Relaxed structures: Ca2IrInN

In Ca2IrInN, every Ir atom was replaced by Mo, Pd or Pt. Each began in the structure of Ca2IrInN, and the atoms and the lattice relaxed within its symmetry.

Ca2IrInN (P4/mmm), relaxed in mBEEF (VASP):
{"group": "P4/mmm", "cell": {"a": 5.198, "c": 3.773}, "sites": [["Ca", "2e", 0, 0.5, 0.5], ["In", "1c", 0.5, 0.5, 0], ["Ir", "1a", 0, 0, 0], ["N", "1b", 0, 0, 0.5]]}

Ca2MoInN (P4/mmm), spin-polarized, unstable to distortion according to a learned potential, relaxed in PBEsol (our DFT code):
{"group": "P4/mmm", "cell": {"a": 4.922, "c": 4.018}, "sites": [["Ca", "2e", 0, 0.5, 0.5], ["In", "1c", 0.5, 0.5, 0], ["Mo", "1a", 0, 0, 0], ["N", "1b", 0, 0, 0.5]]}

Ca2MoInN (P4/mmm), spin-polarized, unstable to distortion according to a learned potential, relaxed in HSE06 (our DFT code):
{"group": "P4/mmm", "cell": {"a": 5.108, "c": 4.007}, "sites": [["Ca", "2e", 0, 0.5, 0.5], ["In", "1c", 0.5, 0.5, 0], ["Mo", "1a", 0, 0, 0], ["N", "1b", 0, 0, 0.5]]}

Ca2MoInN (P4/mmm), spin-polarized, unstable to distortion according to a learned potential, relaxed in LDA (SIESTA) (doubtful):
{"group": "P4/mmm", "cell": {"a": 4.853, "c": 3.999}, "sites": [["Ca", "2e", 0, 0.5, 0.5], ["In", "1c", 0.5, 0.5, 0], ["Mo", "1a", 0, 0, 0], ["N", "1b", 0, 0, 0.5]]}

Ca2PdInN (P4/mmm), unstable to distortion according to a learned potential, relaxed in PBEsol (our DFT code):
{"group": "P4/mmm", "cell": {"a": 4.855, "c": 4.094}, "sites": [["Ca", "2e", 0, 0.5, 0.5], ["In", "1c", 0.5, 0.5, 0], ["N", "1b", 0, 0, 0.5], ["Pd", "1a", 0, 0, 0]]}

Ca2PdInN (P4/mmm), unstable to distortion according to a learned potential, relaxed in mBEEF (VASP):
{"group": "P4/mmm", "cell": {"a": 4.968, "c": 4.125}, "sites": [["Ca", "2e", 0, 0.5, 0.5], ["In", "1c", 0.5, 0.5, 0], ["N", "1b", 0, 0, 0.5], ["Pd", "1a", 0, 0, 0]]}

Ca2PdInN (P4/mmm), unstable to distortion according to a learned potential, relaxed in HSE06 (our DFT code):
{"group": "P4/mmm", "cell": {"a": 4.836, "c": 4.267}, "sites": [["Ca", "2e", 0, 0.5, 0.5], ["In", "1c", 0.5, 0.5, 0], ["N", "1b", 0, 0, 0.5], ["Pd", "1a", 0, 0, 0]]}

Ca2PdInN (P4/mmm), unstable to distortion according to a learned potential, relaxed in LDA (SIESTA):
{"group": "P4/mmm", "cell": {"a": 4.777, "c": 4.081}, "sites": [["Ca", "2e", 0, 0.5, 0.5], ["In", "1c", 0.5, 0.5, 0], ["N", "1b", 0, 0, 0.5], ["Pd", "1a", 0, 0, 0]]}

Ca2PtInN (P4/mmm), unstable to distortion according to a learned potential, relaxed in PBEsol (our DFT code):
{"group": "P4/mmm", "cell": {"a": 5.02, "c": 3.897}, "sites": [["Ca", "2e", 0, 0.5, 0.5], ["In", "1c", 0.5, 0.5, 0], ["N", "1b", 0, 0, 0.5], ["Pt", "1a", 0, 0, 0]]}

Ca2PtInN (P4/mmm), unstable to distortion according to a learned potential, relaxed in mBEEF (VASP):
{"group": "P4/mmm", "cell": {"a": 5.222, "c": 3.828}, "sites": [["Ca", "2e", 0, 0.5, 0.5], ["In", "1c", 0.5, 0.5, 0], ["N", "1b", 0, 0, 0.5], ["Pt", "1a", 0, 0, 0]]}

Ca2PtInN (P4/mmm), unstable to distortion according to a learned potential, relaxed in HSE06 (our DFT code):
{"group": "P4/mmm", "cell": {"a": 4.915, "c": 4.086}, "sites": [["Ca", "2e", 0, 0.5, 0.5], ["In", "1c", 0.5, 0.5, 0], ["N", "1b", 0, 0, 0.5], ["Pt", "1a", 0, 0, 0]]}

Ca2PtInN (P4/mmm), unstable to distortion according to a learned potential, relaxed in LDA (SIESTA):
{"group": "P4/mmm", "cell": {"a": 4.865, "c": 3.956}, "sites": [["Ca", "2e", 0, 0.5, 0.5], ["In", "1c", 0.5, 0.5, 0], ["N", "1b", 0, 0, 0.5], ["Pt", "1a", 0, 0, 0]]}
